Relaxed structures: Zr4Al3C6

A uniaxial stress strained Zr4Al3C6 along [0001]. Positive strain is tensile. Indices refer to the conventional cell of the ordered crystal (P63/mmc). The atoms and the rest of the lattice relaxed, so that the only stress is the imposed one.

Zr4Al3C6 (P63/mmc), relaxed in r2SCAN (VASP):
{"group": "P6_3/mmc", "cell": {"a": 3.348, "c": 33.039}, "sites": [["Al", "2c", "1/3", "2/3", 0.25], ["Al", "4f", "1/3", "2/3", 0.6893], ["C", "2a", 0, 0, 0], ["C", "2d", "1/3", "2/3", 0.75], ["C", "4f", "1/3", "2/3", 0.1685], ["C", "4f", "1/3", "2/3", 0.5833], ["Zr", "4e", 0, 0, 0.1207], ["Zr", "4f", "1/3", "2/3", 0.0402]]}

Zr4Al3C6 (P63/mmc), -3% uniaxial strain along [0001], relaxed in r2SCAN (VASP):
{"group": "P6_3/mmc", "cell": {"a": 3.367, "c": 32.05}, "sites": [["Al", "2c", "1/3", "2/3", 0.25], ["Al", "4f", "1/3", "2/3", 0.6894], ["C", "2a", 0, 0, 0], ["C", "2d", "1/3", "2/3", 0.75], ["C", "4f", "1/3", "2/3", 0.1691], ["C", "4f", "1/3", "2/3", 0.5835], ["Zr", "4e", 0, 0, 0.1212], ["Zr", "4f", "1/3", "2/3", 0.0403]]}

Zr4Al3C6 (P63/mmc), -3% uniaxial strain along [0001], relaxed in PBEsol (Quantum ESPRESSO):
{"group": "P6_3/mmc", "cell": {"a": 3.35, "c": 31.825}, "sites": [["Al", "2c", "1/3", "2/3", 0.25], ["Al", "4f", "1/3", "2/3", 0.6886], ["C", "2a", 0, 0, 0], ["C", "2d", "1/3", "2/3", 0.75], ["C", "4f", "1/3", "2/3", 0.168], ["C", "4f", "1/3", "2/3", 0.5829], ["Zr", "4e", 0, 0, 0.1207], ["Zr", "4f", "1/3", "2/3", 0.0402]]}

Zr4Al3C6 (P63/mmc), -1.5% uniaxial strain along [0001], relaxed in r2SCAN (VASP):
{"group": "P6_3/mmc", "cell": {"a": 3.357, "c": 32.546}, "sites": [["Al", "2c", "1/3", "2/3", 0.25], ["Al", "4f", "1/3", "2/3", 0.6894], ["C", "2a", 0, 0, 0], ["C", "2d", "1/3", "2/3", 0.75], ["C", "4f", "1/3", "2/3", 0.1688], ["C", "4f", "1/3", "2/3", 0.5834], ["Zr", "4e", 0, 0, 0.121], ["Zr", "4f", "1/3", "2/3", 0.0403]]}

Zr4Al3C6 (P63/mmc), -1.5% uniaxial strain along [0001], relaxed in PBEsol (Quantum ESPRESSO):
{"group": "P6_3/mmc", "cell": {"a": 3.34, "c": 32.317}, "sites": [["Al", "2c", "1/3", "2/3", 0.25], ["Al", "4f", "1/3", "2/3", 0.6887], ["C", "2a", 0, 0, 0], ["C", "2d", "1/3", "2/3", 0.75], ["C", "4f", "1/3", "2/3", 0.1678], ["C", "4f", "1/3", "2/3", 0.5828], ["Zr", "4e", 0, 0, 0.1205], ["Zr", "4f", "1/3", "2/3", 0.0401]]}

Zr4Al3C6 (P63/mmc), +1.5% uniaxial strain along [0001], relaxed in r2SCAN (VASP):
{"group": "P6_3/mmc", "cell": {"a": 3.34, "c": 33.537}, "sites": [["Al", "2c", "1/3", "2/3", 0.25], ["Al", "4f", "1/3", "2/3", 0.6892], ["C", "2a", 0, 0, 0], ["C", "2d", "1/3", "2/3", 0.75], ["C", "4f", "1/3", "2/3", 0.1682], ["C", "4f", "1/3", "2/3", 0.5831], ["Zr", "4e", 0, 0, 0.1204], ["Zr", "4f", "1/3", "2/3", 0.04]]}

Zr4Al3C6 (P63/mmc), +1.5% uniaxial strain along [0001], relaxed in PBEsol (Quantum ESPRESSO):
{"group": "P6_3/mmc", "cell": {"a": 3.321, "c": 33.302}, "sites": [["Al", "2c", "1/3", "2/3", 0.25], ["Al", "4f", "1/3", "2/3", 0.6885], ["C", "2a", 0, 0, 0], ["C", "2d", "1/3", "2/3", 0.75], ["C", "4f", "1/3", "2/3", 0.167], ["C", "4f", "1/3", "2/3", 0.5825], ["Zr", "4e", 0, 0, 0.12], ["Zr", "4f", "1/3", "2/3", 0.04]]}

Zr4Al3C6 (P63/mmc), +3% uniaxial strain along [0001], relaxed in r2SCAN (VASP):
{"group": "P6_3/mmc", "cell": {"a": 3.332, "c": 34.033}, "sites": [["Al", "2c", "1/3", "2/3", 0.25], ["Al", "4f", "1/3", "2/3", 0.6889], ["C", "2a", 0, 0, 0], ["C", "2d", "1/3", "2/3", 0.75], ["C", "4f", "1/3", "2/3", 0.1677], ["C", "4f", "1/3", "2/3", 0.5829], ["Zr", "4e", 0, 0, 0.12], ["Zr", "4f", "1/3", "2/3", 0.0399]]}

Zr4Al3C6 (P63/mmc), +3% uniaxial strain along [0001], relaxed in PBEsol (Quantum ESPRESSO):
{"group": "P6_3/mmc", "cell": {"a": 3.313, "c": 33.794}, "sites": [["Al", "2c", "1/3", "2/3", 0.25], ["Al", "4f", "1/3", "2/3", 0.6882], ["C", "2a", 0, 0, 0], ["C", "2d", "1/3", "2/3", 0.75], ["C", "4f", "1/3", "2/3", 0.1665], ["C", "4f", "1/3", "2/3", 0.5822], ["Zr", "4e", 0, 0, 0.1196], ["Zr", "4f", "1/3", "2/3", 0.0398]]}

Zr4Al3C6 (P63/mmc), +3% uniaxial strain along [0001], other dimensions held, relaxed in r2SCAN (VASP):
{"group": "P6_3/mmc", "cell": {"a": 3.348, "c": 34.033}, "sites": [["Al", "2c", "1/3", "2/3", 0.25], ["Al", "4f", "1/3", "2/3", 0.6889], ["C", "2a", 0, 0, 0], ["C", "2d", "1/3", "2/3", 0.75], ["C", "4f", "1/3", "2/3", 0.1677], ["C", "4f", "1/3", "2/3", 0.5829], ["Zr", "4e", 0, 0, 0.12], ["Zr", "4f", "1/3", "2/3", 0.0399]]}

Zr4Al3C6 (P63/mmc), +3% uniaxial strain along [0001], other dimensions held, relaxed in PBEsol (Quantum ESPRESSO):
{"group": "P6_3/mmc", "cell": {"a": 3.33, "c": 33.794}, "sites": [["Al", "2c", "1/3", "2/3", 0.25], ["Al", "4f", "1/3", "2/3", 0.6881], ["C", "2a", 0, 0, 0], ["C", "2d", "1/3", "2/3", 0.75], ["C", "4f", "1/3", "2/3", 0.1665], ["C", "4f", "1/3", "2/3", 0.5822], ["Zr", "4e", 0, 0, 0.1195], ["Zr", "4f", "1/3", "2/3", 0.0398]]}
